Orthorhombic VAlB4 from first principles

VAlB4 was modelled from TaAlB4 (Pmmm; itself made from AlB2 by substitution) by replacing Ta by V.

We optimised the atoms and lattice with plane-wave PBE in VASP, keeping the symmetry. For comparison we relaxed it with the machine-learned potential MACE-MPA-0.

Computing times, on virtual CPUs of a shared server
Method | k-points | One run
PBE (VASP) | 11×10×7 | 68 s on 1 CPU
LAK (VASP) | 11×10×7 | 4.3 min on 1 CPU
MACE-MPA-0 | n/a | under 1 s on 1 CPU
One run is the wall time to compute the 6-atom cell from scratch, at fixed geometry with those k-points, plus any analysis of its bands, orbitals and charges, which differs between methods.

The density of states is a broadened average over interpolated bands, and can be 20% or more from the value at the Fermi level itself.

The crystal is orthorhombic (Pmmm). Its primitive cell in extended XYZ format, in Å:
6
Lattice="2.9812 0 0 0 3.1315 0 0 0 5.1961" pbc="T T T"
B 1.491 1.566 4.332
B 0 1.566 3.463
B 0 1.566 1.734
B 1.491 1.566 0.864
Al 1.491 0 2.598
V 0 0 0

At 0 K, PBE finds no imaginary vibration at the zone centre.

Property | PBE | MACE-MPA-0
Formation energy (eV/atom) | −0.353 | −0.371
Volume per atom (Å³) | 8.08 | 8.09
Bulk modulus (GPa) | 239 | 295
Density of states at E_F (states/eV per atom) | 0.32 | n/a
Shear modulus (GPa) | 171 | 151
Highest phonon at Γ (cm⁻¹) | 950 | 862

It has no band gap in PBE, and the states at the Fermi level are mainly V d.